Relaxed structures: Pd2In3

In Pd2In3, one In atom in 18 (11-fold site) was replaced by Zn or Sn. All runs used one cell of 30 atoms, in which the atoms and the lattice relaxed.

Pd2In3 (P-3m1), relaxed in PBE (VASP):
{"group": "P-3m1", "cell": {"a": 4.61, "c": 5.621}, "sites": [["In", "1a", 0, 0, 0], ["In", "2d", "1/3", "2/3", 0.6462], ["Pd", "2d", "1/3", "2/3", 0.1507]]}

Zn substituting for In (11-fold site) in Pd2In3 (P-3m1), 1 in 18, relaxed in PBE (VASP):
{"group": "P31m", "cell": {"a": 7.958, "c": 11.199}, "sites": [["In", "1a", 0, 0, 0.8224], ["In", "2b", "1/3", "2/3", 0.3218], ["In", "2b", "1/3", "2/3", 0.8231], ["In", "3c", 0, 0.3216, 0.1808], ["In", "3c", 0, 0.333, 0.6762], ["In", "3c", 0, 0.6653, 0.0022], ["In", "3c", 0, 0.6689, 0.4939], ["Pd", "1a", 0, 0, 0.0795], ["Pd", "1a", 0, 0, 0.5703], ["Pd", "2b", "1/3", "2/3", 0.076], ["Pd", "2b", "1/3", "2/3", 0.5747], ["Pd", "3c", 0, 0.3321, 0.9254], ["Pd", "3c", 0, 0.333, 0.4249], ["Zn", "1a", 0, 0, 0.3265]]}

Sn substituting for In (11-fold site) in Pd2In3 (P-3m1), 1 in 18, relaxed in PBE (VASP):
{"group": "P31m", "cell": {"a": 8.012, "c": 11.209}, "sites": [["In", "1a", 0, 0, 0.176], ["In", "2b", "1/3", "2/3", 0.1769], ["In", "2b", "1/3", "2/3", 0.6771], ["In", "3c", 0, 0.3324, 0.3229], ["In", "3c", 0, 0.3374, 0.8233], ["In", "3c", 0, 0.6633, 0.4999], ["In", "3c", 0, 0.6675, 0.9999], ["Pd", "1a", 0, 0, 0.4241], ["Pd", "1a", 0, 0, 0.9248], ["Pd", "2b", "1/3", "2/3", 0.4246], ["Pd", "2b", "1/3", "2/3", 0.926], ["Pd", "3c", 0, 0.3284, 0.575], ["Pd", "3c", 0, 0.3333, 0.0752], ["Sn", "1a", 0, 0, 0.6774]]}
